Relaxed structures: Ca2Cu4Zn3Al

One point defect at a time was put into Ca2Cu4Zn3Al: Ca vacancy; Al-on-Cu antisite (site 3 of 3); Zn vacancy (5-fold site). The perfect cell has 30 atoms. Its lattice was held, and the atoms relaxed.

Ca2Cu4Zn3Al (P-4m2), relaxed in r2SCAN:
{"group": "P-4m2", "cell": {"a": 3.988, "c": 10.863}, "sites": [["Al", "1d", 0, 0, 0.5], ["Ca", "2g", 0, 0.5, 0.7501], ["Cu", "1a", 0, 0, 0], ["Cu", "1b", 0.5, 0.5, 0], ["Cu", "2g", 0, 0.5, 0.36], ["Zn", "1c", 0.5, 0.5, 0.5], ["Zn", "2g", 0, 0.5, 0.132]]}

Ca2Cu4Zn3Al (P-4m2), relaxed in PBEsol:
{"group": "P-4m2", "cell": {"a": 3.948, "c": 10.86}, "sites": [["Al", "1d", 0, 0, 0.5], ["Ca", "2g", 0, 0.5, 0.7505], ["Cu", "1a", 0, 0, 0], ["Cu", "1b", 0.5, 0.5, 0], ["Cu", "2g", 0, 0.5, 0.3591], ["Zn", "1c", 0.5, 0.5, 0.5], ["Zn", "2g", 0, 0.5, 0.1334]]}

Ca2Cu4Zn3Al (P-4m2), relaxed in r2SCAN+D3(BJ):
{"group": "P-4m2", "cell": {"a": 3.949, "c": 10.814}, "sites": [["Al", "1d", 0, 0, 0.5], ["Ca", "2g", 0, 0.5, 0.7501], ["Cu", "1a", 0, 0, 0], ["Cu", "1b", 0.5, 0.5, 0], ["Cu", "2g", 0, 0.5, 0.3594], ["Zn", "1c", 0.5, 0.5, 0.5], ["Zn", "2g", 0, 0.5, 0.1327]]}

A neutral Ca vacancy in Ca2Cu4Zn3Al (P-4m2), 30-atom cell, relaxed in r2SCAN:
29
Lattice="3.9879 3.9879 0 -7.9758 3.9879 0 0 0 10.8633" pbc="T T T"
Cu -3.988 3.988 0.049
Cu -1.994 5.982 0.055
Zn -1.881 3.87 1.397
Zn -6.095 4.106 1.397
Zn 1.994 3.988 1.604
Ca -4.026 2.027 2.685
Ca -3.949 5.949 2.685
Cu -5.993 4.012 3.869
Cu -1.983 3.963 3.869
Cu 1.994 3.988 3.991
Zn -2.013 2.01 5.444
Al -7.946 3.981 5.417
Al -3.988 3.988 5.401
Al -0.03 3.995 5.417
Zn -5.963 5.966 5.444
Zn -1.994 5.982 5.393
Cu 0 1.994 6.916
Cu -4.029 2.02 6.966
Cu -3.947 5.956 6.966
Ca 1.994 3.988 8.105
Ca -5.987 3.999 8.185
Ca -1.989 3.977 8.185
Zn 0 1.994 9.406
Zn -4.005 2.004 9.451
Zn -3.971 5.972 9.451
Cu -1.993 1.869 10.843
Cu 1.993 2.119 10.843
Cu 0.125 3.982 10.841
Cu 3.863 3.994 10.841

A neutral Ca vacancy in Ca2Cu4Zn3Al (P-4m2), 30-atom cell, relaxed in PBEsol:
29
Lattice="3.9478 3.9478 0 -7.8955 3.9478 0 0 0 10.8601" pbc="T T T"
Cu -3.948 3.948 0.061
Cu -1.974 5.922 0.068
Zn -1.855 3.823 1.425
Zn -6.04 4.073 1.425
Zn 1.974 3.948 1.589
Ca -3.988 2.008 2.686
Ca -3.907 5.888 2.686
Cu -1.958 3.916 3.868
Cu -5.938 3.979 3.868
Cu 1.974 3.948 3.962
Zn -1.992 1.981 5.445
Al -7.875 3.947 5.419
Al -3.948 3.948 5.4
Al -0.021 3.948 5.419
Zn -5.903 5.914 5.445
Zn -1.974 5.922 5.387
Cu 0 1.974 6.932
Cu -3.99 1.997 6.971
Cu -3.906 5.899 6.971
Ca 1.974 3.948 8.115
Ca -1.968 3.933 8.177
Ca -5.927 3.962 8.177
Zn -3.974 1.991 9.429
Zn 0 1.974 9.391
Zn -3.922 5.904 9.429
Cu -1.979 1.865 10.831
Cu 1.979 2.083 10.831
Cu 0.108 3.947 10.83
Cu 3.84 3.949 10.83

A neutral Ca vacancy in Ca2Cu4Zn3Al (P-4m2), 30-atom cell, relaxed in r2SCAN+D3(BJ):
29
Lattice="3.9486 3.9486 0 -7.8971 3.9486 0 0 0 10.8138" pbc="T T T"
Cu -3.949 3.949 0.056
Cu -1.974 5.923 0.064
Zn -1.857 3.825 1.408
Zn -6.04 4.072 1.408
Zn 1.974 3.949 1.589
Ca -3.988 2.007 2.677
Ca -3.909 5.89 2.677
Cu -1.955 3.915 3.848
Cu -5.942 3.983 3.848
Cu 1.974 3.949 3.952
Zn -1.993 1.984 5.419
Al -7.874 3.945 5.392
Al -3.949 3.949 5.374
Al -0.023 3.952 5.392
Zn -5.904 5.913 5.419
Zn -1.974 5.923 5.365
Cu -3.99 2 6.941
Cu 0 1.974 6.892
Cu -3.907 5.897 6.941
Ca -1.969 3.937 8.142
Ca 1.974 3.949 8.07
Ca -5.928 3.961 8.142
Zn -3.968 1.986 9.401
Zn 0 1.974 9.353
Zn -3.929 5.911 9.401
Cu -1.972 1.86 10.793
Cu 1.972 2.088 10.793
Cu 0.113 3.941 10.791
Cu 3.836 3.956 10.791

A neutral Al-on-Cu antisite (site 3 of 3) in Ca2Cu4Zn3Al (P-4m2), 30-atom cell, relaxed in r2SCAN:
30
Lattice="3.9879 3.9879 0 -7.9758 3.9879 0 0 0 10.8633" pbc="T T T"
Cu -2.052 2.046 0.018
Cu -3.988 3.988 0.002
Cu -0.047 4.05 0.012
Cu -5.924 5.93 0.018
Cu -3.941 7.914 0.012
Zn 1.994 3.988 1.371
Zn -5.965 3.96 1.46
Zn -2.011 4.015 1.46
Ca -3.975 1.995 2.714
Ca 0 1.994 2.686
Ca -4.001 5.981 2.714
Cu -5.975 3.978 3.913
Cu -2.001 3.998 3.913
Cu 1.994 3.988 3.858
Zn -2.011 1.991 5.389
Al -3.988 3.988 5.424
Al 0.012 4.067 5.368
Zn -5.965 5.985 5.389
Zn -1.994 5.982 5.438
Al -4 7.897 5.368
Cu -3.975 2.004 6.953
Al 0 1.994 6.983
Cu -4.001 5.972 6.953
Ca -5.957 3.95 8.16
Ca -2.019 4.026 8.16
Ca 1.994 3.988 8.242
Zn -3.995 2.009 9.413
Zn -3.981 5.967 9.413
Zn 0 1.994 9.562
Cu -1.994 5.982 10.859

A neutral Al-on-Cu antisite (site 3 of 3) in Ca2Cu4Zn3Al (P-4m2), 30-atom cell, relaxed in PBEsol:
30
Lattice="3.9478 3.9478 0 -7.8955 3.9478 0 0 0 10.8601" pbc="T T T"
Cu -2.012 2.008 0.019
Cu -3.948 3.948 0.004
Cu -0.028 3.992 0.013
Cu -5.883 5.887 0.019
Cu -3.919 7.851 0.013
Zn 1.974 3.948 1.409
Zn -5.912 3.925 1.464
Zn -1.983 3.97 1.464
Ca -3.935 1.978 2.7
Ca 0 1.974 2.69
Ca -3.96 5.917 2.7
Cu -5.91 3.93 3.897
Cu 1.974 3.948 3.857
Cu -1.985 3.966 3.897
Zn -1.989 1.978 5.38
Al -3.948 3.948 5.426
Al 0.007 4.033 5.362
Zn -5.906 5.918 5.38
Zn -1.974 5.922 5.446
Al -3.954 7.81 5.362
Cu -3.927 1.983 6.966
Al 0 1.974 6.988
Cu -3.969 5.912 6.966
Ca -5.897 3.904 8.169
Ca 1.974 3.948 8.236
Ca -1.999 3.991 8.169
Zn -3.945 1.983 9.405
Zn -3.951 5.912 9.405
Zn 0 1.974 9.522
Cu -1.974 5.922 10.852

A neutral Al-on-Cu antisite (site 3 of 3) in Ca2Cu4Zn3Al (P-4m2), 30-atom cell, relaxed in r2SCAN+D3(BJ):
30
Lattice="3.9486 3.9486 0 -7.8971 3.9486 0 0 0 10.8138" pbc="T T T"
Cu -2.016 2.015 0.018
Cu -3.949 3.949 0.004
Cu -0.035 3.995 0.012
Cu -5.881 5.882 0.018
Cu -3.913 7.851 0.012
Zn 1.974 3.949 1.386
Zn -5.911 3.924 1.454
Zn -1.987 3.973 1.454
Ca -3.936 1.977 2.697
Ca 0 1.974 2.681
Ca -3.961 5.92 2.697
Cu 1.974 3.949 3.841
Cu -5.914 3.935 3.885
Cu -1.983 3.962 3.885
Al 0.008 4.029 5.344
Al -3.957 7.817 5.344
Zn -1.99 1.975 5.363
Al -3.949 3.949 5.401
Zn -5.907 5.922 5.363
Zn -1.974 5.923 5.416
Cu -3.933 1.984 6.932
Al 0 1.974 6.95
Cu -3.964 5.913 6.932
Ca -5.898 3.909 8.126
Ca -1.999 3.989 8.126
Ca 1.974 3.949 8.194
Zn -3.949 1.984 9.371
Zn -3.948 5.913 9.371
Zn 0 1.974 9.489
Cu -1.974 5.923 10.809

A neutral Zn vacancy (5-fold site) in Ca2Cu4Zn3Al (P-4m2), 30-atom cell, relaxed in r2SCAN:
29
Lattice="3.9879 3.9879 0 -7.9758 3.9879 0 0 0 10.8633" pbc="T T T"
Cu -3.988 3.988 0.005
Cu -1.994 5.982 0
Zn -6.011 4.011 1.381
Zn -1.965 3.965 1.381
Zn 1.994 3.988 1.386
Ca -3.993 2.003 2.657
Ca -3.983 5.973 2.657
Ca 0 1.994 2.766
Cu -5.959 3.959 3.886
Cu -2.017 4.017 3.886
Cu 1.994 3.988 3.907
Zn -2.069 2.012 5.425
Al -0.025 4.082 5.431
Zn -5.907 5.964 5.425
Al -3.963 7.882 5.431
Al -3.988 3.988 5.474
Zn -1.994 5.982 5.487
Cu 0 1.994 6.719
Cu -4.002 2.017 7.062
Cu -3.974 5.958 7.062
Ca -6.016 4.017 8.238
Ca -1.96 3.959 8.238
Ca 1.994 3.988 8.15
Zn 0.08 5.905 9.581
Zn -4.068 6.059 9.581
Cu -0.014 0.245 10.794
Cu -1.756 1.984 10.793
Cu 1.756 2.004 10.793
Cu 0.014 3.743 10.794

A neutral Zn vacancy (5-fold site) in Ca2Cu4Zn3Al (P-4m2), 30-atom cell, relaxed in PBEsol:
29
Lattice="3.9478 3.9478 0 -7.8955 3.9478 0 0 0 10.8601" pbc="T T T"
Cu -3.948 3.948 0.009
Cu -1.974 5.922 0.006
Zn -1.941 3.92 1.401
Zn 1.974 3.948 1.391
Zn -5.955 3.976 1.401
Ca -3.951 1.982 2.659
Ca 0 1.974 2.747
Ca -3.944 5.914 2.659
Cu -5.906 3.926 3.882
Cu 1.974 3.948 3.885
Cu -1.989 3.97 3.882
Zn -2.022 1.983 5.43
Al -0.012 4.01 5.435
Zn -5.874 5.912 5.43
Al -3.935 7.833 5.435
Al -3.948 3.948 5.468
Zn -1.974 5.922 5.479
Cu 0 1.974 6.821
Cu -3.957 1.989 7.05
Cu -3.939 5.906 7.05
Ca -1.944 3.92 8.235
Ca 1.974 3.948 8.173
Ca -5.951 3.975 8.235
Zn 0.063 5.859 9.543
Zn -4.011 5.984 9.543
Cu -0.012 0.229 10.772
Cu -1.755 1.966 10.774
Cu 1.755 1.981 10.774
Cu 0.012 3.718 10.772

A neutral Zn vacancy (5-fold site) in Ca2Cu4Zn3Al (P-4m2), 30-atom cell, relaxed in r2SCAN+D3(BJ):
29
Lattice="3.9486 3.9486 0 -7.8971 3.9486 0 0 0 10.8138" pbc="T T T"
Cu -3.949 3.949 0.008
Cu -1.974 5.923 0.004
Zn -1.942 3.921 1.382
Zn 1.974 3.949 1.382
Zn -5.956 3.976 1.382
Ca -3.953 1.982 2.648
Ca -3.944 5.915 2.648
Ca 0 1.974 2.751
Cu -5.904 3.924 3.864
Cu 1.974 3.949 3.878
Cu -1.993 3.973 3.864
Zn -2.034 1.988 5.406
Al -3.949 3.949 5.446
Al -0.019 4.026 5.412
Zn -5.863 5.909 5.406
Al -3.929 7.819 5.412
Zn -1.974 5.923 5.457
Cu 0 1.974 6.75
Cu -3.962 1.996 7.029
Cu -3.936 5.901 7.029
Ca 1.974 3.949 8.123
Ca -1.94 3.918 8.197
Ca -5.957 3.979 8.197
Zn 0.072 5.853 9.521
Zn -4.021 5.992 9.521
Cu -0.014 0.237 10.73
Cu -1.744 1.964 10.73
Cu 1.744 1.984 10.73
Cu 0.014 3.711 10.73
